Trigonal Ru2RhCo5 from first principles

The starting structure is that of Co (P6_3/mmc), with 1/8 of the Co replaced by Rh and 1/4 of the Co replaced by Ru in one ordered arrangement.

Our DFT code relaxed the cell in PBEsol, with our DFT code's soft PAW datasets, plane waves to 420 eV, Gaussian smearing of 0.1 eV. That geometry also served for r2SCAN (VASP). A copy was also relaxed with the machine-learned potential PET-OMat-S.

Computing times, on virtual CPUs of a shared AMD EPYC server
Method | k-points | One run
PBEsol (our DFT code) | 18×18×3 | 2 min on 2 CPUs
r2SCAN (VASP) | 18×18×3 | not given
v2-sregTM (VASP) | 18×18×3 | not given
HISS (our DFT code) | 17×17×3 | 2.8 min on 16 CPUs
HSE06 (our DFT code) | 17×17×3 | 2.9 min on 16 CPUs
PET-OMat-S | n/a | under 1 s on 1 CPU
PBEsol+DMFT (w2dynamics) | 18×18×2 | not given
One run is the wall time to compute the 8-atom cell from scratch, at fixed geometry with those k-points, plus any analysis of its bands, orbitals and charges, which differs between methods. DMFT's k-points and times are for primitive cells, which can have fewer atoms, and one run covers its bands and all the iterations of its loop.

The density of states is a broadened average over interpolated bands, and can be 20% or more from the value at the Fermi level itself. Bulk Ru2RhCo5 was computed with parallel spins. At its relaxed geometry under PBEsol, the lower of two antiparallel starts ends within 15 meV per magnetic atom, so the true order is left open.

data_Ru2RhCo5
_symmetry_space_group_name_H-M 'P3m1'
_symmetry_Int_Tables_number 156
_cell_length_a 2.588
_cell_length_b 2.588
_cell_length_c 16.109
_cell_angle_alpha 90
_cell_angle_beta 90
_cell_angle_gamma 120
loop_
_atom_site_label
_atom_site_fract_x
_atom_site_fract_y
_atom_site_fract_z
Co1 0 0 0.0703
Co2 0.3333 0.6667 0.1888
Co3 0 0 0.3087
Co4 0 0 0.5602
Co5 0 0 0.8112
Ru1 0.3333 0.6667 0.4349
Ru2 0.3333 0.6667 0.6856
Rh1 0.3333 0.6667 0.9403

At 0 K, PET-OMat-S finds no imaginary vibration at the zone centre. In PBEsol it is unstable against its elements.

Property | Method and value
Formation energy (eV/atom) | PET-OMat-S gives 0.105
Bulk modulus (GPa) | PET-OMat-S gives 189
Density of states within 0.4 eV of E_F (states/eV per atom) | r2SCAN gives 0.98

The hybrid HISS in our DFT code disagrees on the density of states within 0.4 eV of E_F, giving 0.34 states/eV per atom. The hybrid HSE06 in our DFT code disagrees on the density of states within 0.4 eV of E_F, giving 0.46 states/eV per atom.